Relaxed structures: ZrAu2In

One point defect at a time was put into ZrAu2In: Zr-on-In antisite; H interstitial; O interstitial. The perfect cell has 32 atoms. Its lattice was held, and the atoms relaxed.

ZrAu2In (Fm-3m), relaxed in r2SCAN+D3(BJ)-ATM:
{"group": "Fm-3m", "cell": {"a": 6.749}, "sites": [["Au", "8c", 0.25, 0.25, 0.25], ["In", "4b", 0, 0, 0.5], ["Zr", "4a", 0, 0, 0]]}

A neutral Zr-on-In antisite in ZrAu2In (Fm-3m), 32-atom cell, relaxed in r2SCAN:
{"group": "Fm-3m", "cell": {"a": 13.539}, "sites": [["Au", "32f", 0.1203, 0.1203, 0.3797], ["Au", "32f", 0.1298, 0.1298, 0.1298], ["In", "4a", 0, 0, 0], ["In", "24d", 0, 0.25, 0.25], ["Zr", "4b", 0, 0, 0.5], ["Zr", "8c", 0.25, 0.25, 0.25], ["Zr", "24e", 0, 0, 0.2411]]}

A neutral Zr-on-In antisite in ZrAu2In (Fm-3m), 32-atom cell, relaxed in PBEsol:
{"group": "Fm-3m", "cell": {"a": 13.436}, "sites": [["Au", "32f", 0.1213, 0.1213, 0.3787], ["Au", "32f", 0.1292, 0.1292, 0.1292], ["In", "4a", 0, 0, 0], ["In", "24d", 0, 0.25, 0.25], ["Zr", "4b", 0, 0, 0.5], ["Zr", "8c", 0.25, 0.25, 0.25], ["Zr", "24e", 0, 0, 0.2429]]}

A neutral Zr-on-In antisite in ZrAu2In (Fm-3m), 32-atom cell, relaxed in r2SCAN+D3(BJ)-ATM:
{"group": "Fm-3m", "cell": {"a": 13.498}, "sites": [["Au", "32f", 0.1206, 0.1206, 0.3794], ["Au", "32f", 0.1297, 0.1297, 0.1297], ["In", "4a", 0, 0, 0], ["In", "24d", 0, 0.25, 0.25], ["Zr", "4b", 0, 0, 0.5], ["Zr", "8c", 0.25, 0.25, 0.25], ["Zr", "24e", 0, 0, 0.2413]]}

A neutral H interstitial in ZrAu2In (Fm-3m), 32-atom cell, relaxed in r2SCAN:
{"group": "Imm2", "cell": {"a": 9.573, "b": 13.539, "c": 9.573}, "sites": [["Au", "4d", 0, 0.127, 0.2497], ["Au", "4d", 0, 0.1272, 0.7498], ["Au", "4d", 0, 0.3605, 0.7496], ["Au", "4d", 0, 0.3818, 0.2498], ["Au", "8e", 0.2491, 0.3754, 0.5034], ["Au", "8e", 0.2492, 0.3754, 0.997], ["H", "2b", 0, 0.5, 0.7504], ["In", "4c", 0.2386, 0, 0.2502], ["In", "4c", 0.2469, 0, 0.7501], ["In", "4d", 0, 0.2496, 0.4955], ["In", "4d", 0, 0.2496, 0.0041], ["Zr", "2a", 0, 0, 0.5017], ["Zr", "2a", 0, 0, 0.9981], ["Zr", "2b", 0, 0.5, 0.506], ["Zr", "2b", 0, 0.5, 0.9937], ["Zr", "8e", 0.2469, 0.254, 0.2501]]}

A neutral H interstitial in ZrAu2In (Fm-3m), 32-atom cell, relaxed in PBEsol:
33
Lattice="0 6.7182 6.7182 6.7182 0 6.7182 6.7182 6.7182 0" pbc="T T T"
Zr 6.747 6.718 0.052
Au 1.706 1.725 1.684
Au 5.025 5.044 1.682
Zr 3.405 0.072 3.359
H 5.04 1.707 3.359
Zr 6.667 3.335 3.359
In 3.3 3.449 3.359
In 6.692 6.774 3.359
Au 8.396 5.06 4.931
Au 5.025 5.044 5.036
Au 1.677 5.06 5.046
Au 8.424 8.443 5.034
Au 5.037 8.419 5.084
Au 5.036 1.7 5.247
In 6.752 3.418 6.721
Zr 10.053 3.412 6.667
In 3.319 6.706 6.714
Zr 6.747 6.718 6.666
In 10.037 6.706 6.722
In 6.752 10.137 6.715
Zr 10.053 10.13 6.77
Au 5.036 8.418 8.19
Au 5.057 5.092 8.401
Au 8.395 5.06 8.39
Au 8.376 8.411 8.403
Au 11.755 8.419 8.352
Au 8.396 11.778 8.505
In 6.782 6.683 10.077
Zr 10.089 6.756 10.077
In 10.11 10.075 10.077
Zr 13.421 10.088 10.077
Au 8.376 8.411 11.752
Au 11.775 11.81 11.754

A neutral H interstitial in ZrAu2In (Fm-3m), 32-atom cell, relaxed in r2SCAN+D3(BJ)-ATM:
{"group": "Imm2", "cell": {"a": 9.544, "b": 13.498, "c": 9.544}, "sites": [["Au", "4d", 0, 0.1267, 0.2499], ["Au", "4d", 0, 0.1273, 0.7499], ["Au", "4d", 0, 0.3603, 0.7498], ["Au", "4d", 0, 0.3818, 0.2499], ["Au", "8e", 0.2492, 0.3754, 0.5033], ["Au", "8e", 0.2492, 0.3754, 0.9969], ["H", "2b", 0, 0.5, 0.7502], ["In", "4c", 0.2392, 0, 0.2501], ["In", "4c", 0.2468, 0, 0.7501], ["In", "4d", 0, 0.2496, 0.4955], ["In", "4d", 0, 0.2496, 0.0043], ["Zr", "2a", 0, 0, 0.5018], ["Zr", "2a", 0, 0, 0.9981], ["Zr", "2b", 0, 0.5, 0.5062], ["Zr", "2b", 0, 0.5, 0.9937], ["Zr", "8e", 0.2467, 0.2539, 0.2501]]}

A neutral O interstitial in ZrAu2In (Fm-3m), 32-atom cell, relaxed in r2SCAN:
{"group": "Imm2", "cell": {"a": 9.573, "b": 13.539, "c": 9.573}, "sites": [["Au", "4d", 0, 0.1357, 0.7537], ["Au", "4d", 0, 0.1557, 0.2101], ["Au", "4d", 0, 0.3769, 0.2424], ["Au", "4d", 0, 0.3891, 0.7349], ["Au", "8e", 0.2414, 0.1275, 0.5122], ["Au", "8e", 0.2471, 0.1196, 0.0172], ["In", "2a", 0, 0, 0.5391], ["In", "2a", 0, 0, 0.9824], ["In", "2b", 0, 0.5, 0.4863], ["In", "2b", 0, 0.5, 0.993], ["In", "8e", 0.2468, 0.2506, 0.7616], ["O", "2a", 0, 0, 0.3129], ["Zr", "4c", 0.2218, 0, 0.2717], ["Zr", "4c", 0.2495, 0.5, 0.2542], ["Zr", "4d", 0, 0.2572, 0.4995], ["Zr", "4d", 0, 0.2659, 0.9822]]}

A neutral O interstitial in ZrAu2In (Fm-3m), 32-atom cell, relaxed in PBEsol:
{"group": "Imm2", "cell": {"a": 9.501, "b": 13.436, "c": 9.501}, "sites": [["Au", "4d", 0, 0.1345, 0.7542], ["Au", "4d", 0, 0.1557, 0.2119], ["Au", "4d", 0, 0.3758, 0.2419], ["Au", "4d", 0, 0.3892, 0.7342], ["Au", "8e", 0.2423, 0.127, 0.5126], ["Au", "8e", 0.2466, 0.1208, 0.0166], ["In", "2a", 0, 0, 0.5387], ["In", "2a", 0, 0, 0.9847], ["In", "2b", 0, 0.5, 0.4849], ["In", "2b", 0, 0.5, 0.9932], ["In", "8e", 0.2457, 0.2508, 0.7619], ["O", "2a", 0, 0, 0.3114], ["Zr", "4c", 0.2227, 0, 0.2702], ["Zr", "4c", 0.2494, 0.5, 0.2552], ["Zr", "4d", 0, 0.2561, 0.4992], ["Zr", "4d", 0, 0.2657, 0.9819]]}

A neutral O interstitial in ZrAu2In (Fm-3m), 32-atom cell, relaxed in r2SCAN+D3(BJ)-ATM:
{"group": "Imm2", "cell": {"a": 9.544, "b": 13.498, "c": 9.544}, "sites": [["Au", "4d", 0, 0.1352, 0.7539], ["Au", "4d", 0, 0.1554, 0.2105], ["Au", "4d", 0, 0.3766, 0.2425], ["Au", "4d", 0, 0.3889, 0.735], ["Au", "8e", 0.2416, 0.1274, 0.5122], ["Au", "8e", 0.2471, 0.1199, 0.0168], ["In", "2a", 0, 0, 0.5389], ["In", "2a", 0, 0, 0.9832], ["In", "2b", 0, 0.5, 0.4863], ["In", "2b", 0, 0.5, 0.9933], ["In", "8e", 0.2466, 0.2506, 0.7615], ["O", "2a", 0, 0, 0.313], ["Zr", "4c", 0.2227, 0, 0.2713], ["Zr", "4c", 0.2494, 0.5, 0.2544], ["Zr", "4d", 0, 0.2568, 0.4994], ["Zr", "4d", 0, 0.2656, 0.9822]]}
